Relaxed structures: Ta3Pd

One point defect at a time was put into Ta3Pd: Pd vacancy; C interstitial. The perfect cell has 32 atoms. Its lattice was held, and the atoms relaxed.

A neutral Pd vacancy in Ta3Pd (Pm-3n), 32-atom cell, relaxed in r2SCAN:
{"group": "Im-3", "cell": {"a": 10.329}, "sites": [["Pd", "6b", 0, 0, 0.5], ["Pd", "8c", 0.25, 0.25, 0.25], ["Ta", "24g", 0, 0.2442, 0.1257], ["Ta", "24g", 0, 0.2527, 0.3755]]}

A neutral Pd vacancy in Ta3Pd (Pm-3n), 32-atom cell, relaxed in PBEsol:
{"group": "Im-3", "cell": {"a": 10.269}, "sites": [["Pd", "6b", 0, 0, 0.5], ["Pd", "8c", 0.25, 0.25, 0.25], ["Ta", "24g", 0, 0.2446, 0.1256], ["Ta", "24g", 0, 0.2528, 0.3753]]}

A neutral C interstitial in Ta3Pd (Pm-3n), 32-atom cell, relaxed in r2SCAN:
33
Lattice="5.1647 -5.1647 5.1647 -5.1647 -5.1647 -5.1647 5.1647 5.1647 -5.1647" pbc="T T T"
Pd -2.536 -2.572 -7.689
Ta 1.296 0.018 -7.741
Ta -0.01 -2.469 -6.41
Ta -2.556 -3.839 -5.167
Pd 0.018 -5.107 -5.103
Ta 2.583 -3.834 -5.126
Ta 2.543 -1.257 -5.144
Pd 5.103 0.038 -5.145
Ta 2.545 1.33 -5.088
Ta 5.031 -2.903 -3.976
Ta -0.015 -2.518 -3.842
Ta 5.198 2.643 -3.839
C 5.947 -1.252 -3.326
Pd -2.447 -7.581 -2.602
Ta -1.283 -5.059 -2.552
Pd 2.559 -2.562 -2.561
Ta 1.363 0.024 -2.6
Ta 3.974 -0.011 -2.568
Ta 1.299 -5.151 -2.528
Ta 3.867 -5.2 -2.533
Pd 7.767 -2.542 -2.482
Ta 6.597 0.399 -2.409
Ta 0.024 -7.711 -1.361
Ta 5.189 -2.493 -1.353
Ta 0.008 -2.609 -1.26
Pd 0.059 -0.088 -0.096
Pd 5.146 -5.097 -0.007
Ta 2.624 -3.829 0.012
Ta 2.641 -1.252 -0.02
Ta 7.766 -1.247 0.078
Ta 2.42 -6.417 0.201
Ta 5.222 -2.528 1.258
Ta 3.982 -5.122 2.598

A neutral C interstitial in Ta3Pd (Pm-3n), 32-atom cell, relaxed in PBEsol:
33
Lattice="5.1345 -5.1345 5.1345 -5.1345 -5.1345 -5.1345 5.1345 5.1345 -5.1345" pbc="T T T"
Ta 1.287 0.017 -7.702
Pd -2.517 -2.56 -7.648
Ta -0.01 -2.457 -6.372
Pd 0.013 -5.075 -5.065
Ta -2.544 -3.818 -5.137
Ta 2.57 -3.812 -5.098
Ta 2.531 -1.249 -5.112
Pd 5.082 0.03 -5.102
Ta 2.537 1.323 -5.066
Ta 4.987 -2.894 -3.95
Ta -0.016 -2.497 -3.818
Ta 5.173 2.628 -3.815
C 5.923 -1.245 -3.317
Pd -2.428 -7.533 -2.587
Ta 1.355 0.024 -2.587
Ta 3.953 -0.021 -2.552
Ta 3.844 -5.167 -2.519
Ta 1.29 -5.127 -2.512
Ta -1.276 -5.023 -2.53
Pd 2.537 -2.549 -2.541
Pd 7.708 -2.519 -2.476
Ta 6.556 0.405 -2.381
Ta 0.028 -7.664 -1.348
Ta 0.002 -2.601 -1.252
Ta 5.158 -2.468 -1.347
Pd 0.058 -0.091 -0.1
Pd 5.119 -5.064 -0.011
Ta 2.609 -3.806 0.015
Ta 2.626 -1.245 -0.02
Ta 7.718 -1.24 0.075
Ta 2.416 -6.379 0.191
Ta 5.193 -2.514 1.251
Ta 3.955 -5.095 2.578
